Relaxed structures: ErMn2Si2

In ErMn2Si2, one Er atom in 5 was replaced by Zr, La or Hf. All runs used one cell of 25 atoms, in which the atoms and the lattice relaxed.

ErMn2Si2 (I4/mmm), spin-polarized, relaxed in PBEsol:
{"group": "I4/mmm", "cell": {"a": 3.833, "c": 10.202}, "sites": [["Er", "2a", 0, 0, 0], ["Mn", "4d", 0, 0.5, 0.25], ["Si", "4e", 0, 0, 0.3807]]}

La substituting for Er in ErMn2Si2 (I4/mmm), 1 in 5, spin-polarized, relaxed in PBEsol:
{"group": "I4/m", "cell": {"a": 8.646, "c": 10.233}, "sites": [["Er", "8h", 0.1011, 0.2991, 0.5], ["La", "2a", 0, 0, 0], ["Mn", "4d", 0, 0.5, 0.25], ["Mn", "16i", 0.1002, 0.7993, 0.2506], ["Si", "4e", 0, 0, 0.3792], ["Si", "16i", 0.1003, 0.3025, 0.1212]]}

Hf substituting for Er in ErMn2Si2 (I4/mmm), 1 in 5, spin-polarized, relaxed in PBEsol:
{"group": "I4/m", "cell": {"a": 8.499, "c": 10.18}, "sites": [["Er", "8h", 0.0996, 0.3007, 0.5], ["Hf", "2a", 0, 0, 0], ["Mn", "4d", 0, 0.5, 0.25], ["Mn", "16i", 0.1004, 0.8006, 0.2504], ["Si", "4e", 0, 0, 0.3819], ["Si", "16i", 0.099, 0.297, 0.118]]}
